Orthorhombic Ru5Ge from first principles

Ru5Ge was built from Ni5Ge (Cmmm) by replacing Ni by Ru.

How was it computed?
We optimised the atoms and lattice with plane-wave PBEsol in Quantum ESPRESSO, keeping the symmetry. For comparison we relaxed it with the machine-learned potential PET-OMat-S.

Computing times, on virtual CPUs of a shared Intel Xeon server
Method | k-points | One run
PBEsol (Quantum ESPRESSO) | 10×10×10 | 2.7 min on 8 CPUs
r2SCAN (VASP) | 10×10×10 | not given
PET-OMat-S | n/a | under 1 s on 1 CPU
One run is the wall time to compute the 6-atom cell from scratch, at fixed geometry with those k-points, plus any analysis of its bands, orbitals and charges, which differs between methods.

The density of states is a broadened average over interpolated bands, and can be 20% or more from the value at the Fermi level itself.

Where are the atoms?
The crystal is orthorhombic (Cmmm). Its primitive cell in POSCAR format:
Ru5Ge
1.0
1.8773 -5.7581 0
1.8773 5.7581 0
0 0 3.7668
Ru Ge
5 1
Direct
0 0 0
0.6704 0.3296 0
0.3296 0.6704 0
0.8243 0.1757 0.5
0.1757 0.8243 0.5
0.5 0.5 0.5

What does the calculation predict?
Method | Formation energy (eV/atom) | Volume per atom (Å³) | Bulk modulus (GPa) | Density of states at E_F (states/eV per atom)
PBEsol | 0.072 | 13.57 | n/a | 1.06
PET-OMat-S | 0.083 | 14.06 | 243 | n/a

It has no band gap in PBEsol, and the states at the Fermi level are mainly Ru d.

What is known of its stability?
At 0 K, PET-OMat-S finds no imaginary vibration in a supercell of 48 atoms. In PBEsol it is unstable against its elements.